Relaxed structures: In5SnSb3Te

In In5SnSb3Te, a fraction x of the Sb atoms was replaced by Bi. Every composition used one cell of 10 atoms with 3 of these sites, and the atoms and the lattice relaxed.

In5SnSb3Te (P1), relaxed in BEEF-vdW (VASP):
10
Lattice="-2.7484 0.0115 -6.1494 -1.3575 7.5411 -3.0783 5.4943 0.0114 -6.1494" pbc="T T T"
In 1.298 4.679 -11.627
Te 2.718 2.355 -10.355
Sb 1.384 6.845 -9.709
Sb -2.771 5.341 -7.903
In 1.269 1.504 -7.841
In -0.032 6.104 -7.276
In -2.726 0.026 -6.151
Sb 1.345 3.83 -6.097
In 0.082 3.08 -3.584
Sn 1.339 0.799 -2.414

In5SnSb3Te (P1), relaxed in r2SCAN+D3(BJ)-ATM (our DFT code):
10
Lattice="-2.6759 0.0098 -5.9852 -1.3205 7.3487 -2.9948 5.3491 0.011 -5.9851" pbc="T T T"
In 1.266 4.555 -11.315
Te 2.648 2.291 -10.078
Sb 1.348 6.67 -9.451
Sb -2.698 5.201 -7.695
In 1.232 1.464 -7.632
In -0.033 5.958 -7.074
In -2.654 0.025 -5.989
Sb 1.31 3.732 -5.938
In 0.085 2.996 -3.489
Sn 1.303 0.783 -2.345

In5SnSb3Te (P1), relaxed in HSE06 (our DFT code):
10
Lattice="-2.6826 0.0075 -6.0022 -1.3223 7.3733 -3.0012 5.3644 0.0104 -6.003" pbc="T T T"
In 1.273 4.567 -11.349
Te 2.655 2.295 -10.11
Sb 1.352 6.688 -9.481
Sb -2.702 5.217 -7.715
In 1.236 1.472 -7.649
In -0.027 5.977 -7.091
In -2.665 0.018 -6.007
Sb 1.317 3.745 -5.952
In 0.086 3.007 -3.494
Sn 1.307 0.784 -2.351

In5SnBiSb2Te (P1), relaxed in PBEsol (our DFT code):
10
Lattice="-2.6908 0.0097 -6.0168 -1.3332 7.3749 -3.0082 5.3767 0.0052 -6.0157" pbc="T T T"
In 1.303 4.564 -11.345
Te 2.674 2.281 -10.133
Sb 1.367 6.699 -9.5
In 1.248 1.423 -7.723
Sb -2.729 5.227 -7.721
In -0.07 6.024 -7.149
In -2.664 0.026 -6.008
Bi 1.299 3.743 -5.979
In 0.062 3.002 -3.46
Sn 1.304 0.778 -2.346

In5SnBiSb2Te (P1), relaxed in BEEF-vdW (VASP):
10
Lattice="-2.7688 0.0092 -6.1932 -1.3711 7.5946 -3.0957 5.5332 0.0053 -6.1924" pbc="T T T"
In 1.338 4.708 -11.681
Te 2.751 2.35 -10.433
Sb 1.407 6.896 -9.78
In 1.287 1.463 -7.946
Sb -2.805 5.387 -7.943
In -0.068 6.2 -7.364
In -2.743 0.019 -6.19
Bi 1.336 3.853 -6.148
In 0.065 3.097 -3.55
Sn 1.343 0.797 -2.42

In5SnBiSb2Te (P1), relaxed in r2SCAN+D3(BJ)-ATM (our DFT code):
10
Lattice="-2.6946 0.0083 -6.0249 -1.3324 7.3907 -3.0116 5.3836 0.0066 -6.0236" pbc="T T T"
In 1.303 4.576 -11.365
Te 2.678 2.286 -10.147
Sb 1.369 6.71 -9.514
In 1.246 1.426 -7.726
Sb -2.73 5.238 -7.732
In -0.067 6.04 -7.154
In -2.669 0.02 -6.024
Bi 1.302 3.752 -5.985
In 0.07 3.008 -3.461
Sn 1.307 0.781 -2.349

In5SnBiSb2Te (P1), relaxed in HSE06 (our DFT code):
10
Lattice="-2.7047 0.0125 -6.0474 -1.3395 7.4202 -3.027 5.4036 0.0085 -6.046" pbc="T T T"
In 1.307 4.598 -11.415
Te 2.684 2.301 -10.187
Sb 1.368 6.74 -9.558
In 1.253 1.441 -7.753
Sb -2.738 5.265 -7.763
In -0.062 6.063 -7.186
In -2.684 0.018 -6.046
Bi 1.306 3.772 -6.004
In 0.068 3.02 -3.475
Sn 1.312 0.785 -2.355

In5SnBi2SbTe (P1), relaxed in PBEsol (our DFT code):
10
Lattice="-2.7074 0.0091 -6.0505 -1.3386 7.4179 -3.0255 5.4122 0.0076 -6.0504" pbc="T T T"
In 1.309 4.576 -11.436
Te 2.705 2.311 -10.201
Bi 1.38 6.75 -9.53
In 1.237 1.461 -7.812
Sb -2.742 5.24 -7.772
In -0.1 6.03 -7.126
In -2.621 0.043 -6.023
Bi 1.31 3.747 -6.013
In 0.061 3.02 -3.491
Sn 1.302 0.794 -2.366

In5SnBi2SbTe (P1), relaxed in r2SCAN+D3(BJ)-ATM (our DFT code):
10
Lattice="-2.7114 0.0087 -6.0588 -1.3394 7.4327 -3.0296 5.418 0.0083 -6.0578" pbc="T T T"
In 1.306 4.587 -11.456
Te 2.707 2.315 -10.215
Bi 1.38 6.759 -9.547
In 1.236 1.464 -7.813
Sb -2.745 5.252 -7.784
In -0.098 6.047 -7.133
In -2.629 0.037 -6.039
Bi 1.31 3.757 -6.02
In 0.069 3.024 -3.491
Sn 1.306 0.796 -2.367

In5SnBi2SbTe (P1), relaxed in HSE06 (our DFT code):
10
Lattice="-2.7237 0.0137 -6.0842 -1.3471 7.4587 -3.0477 5.4371 0.0117 -6.0807" pbc="T T T"
In 1.309 4.608 -11.51
Te 2.71 2.329 -10.258
Bi 1.376 6.789 -9.597
In 1.239 1.482 -7.84
Sb -2.755 5.277 -7.817
In -0.095 6.069 -7.174
In -2.647 0.033 -6.066
Bi 1.313 3.78 -6.037
In 0.065 3.033 -3.507
Sn 1.312 0.8 -2.373

In5SnBi3Te (P1), relaxed in PBEsol (our DFT code):
10
Lattice="-2.7205 0.0106 -6.0863 -1.3444 7.4683 -3.0455 5.445 0.0098 -6.0893" pbc="T T T"
In 1.312 4.595 -11.464
Te 2.709 2.317 -10.258
Bi 1.379 6.806 -9.591
In 1.244 1.475 -7.857
Bi -2.747 5.279 -7.826
In -0.038 6.085 -7.146
In -2.667 0.083 -6.084
Bi 1.332 3.765 -6.056
In 0.052 3.001 -3.56
Sn 1.316 0.813 -2.377

In5SnBi3Te (P1), relaxed in r2SCAN+D3(BJ)-ATM (our DFT code):
10
Lattice="-2.7245 0.009 -6.0943 -1.345 7.4811 -3.0481 5.4507 0.0097 -6.0962" pbc="T T T"
In 1.309 4.604 -11.484
Te 2.711 2.319 -10.27
Bi 1.38 6.813 -9.605
In 1.242 1.477 -7.856
Bi -2.75 5.288 -7.836
In -0.038 6.099 -7.153
In -2.673 0.076 -6.099
Bi 1.332 3.773 -6.061
In 0.061 3.006 -3.558
Sn 1.32 0.814 -2.379

In5SnBi3Te (P1), relaxed in HSE06 (our DFT code):
10
Lattice="-2.7346 0.0182 -6.1138 -1.354 7.5173 -3.0673 5.474 0.0145 -6.1171" pbc="T T T"
In 1.314 4.631 -11.535
Te 2.719 2.343 -10.308
Bi 1.38 6.853 -9.655
In 1.25 1.496 -7.88
Bi -2.758 5.328 -7.864
In -0.029 6.132 -7.192
In -2.688 0.076 -6.118
Bi 1.332 3.802 -6.078
In 0.06 3.022 -3.567
Sn 1.324 0.82 -2.385
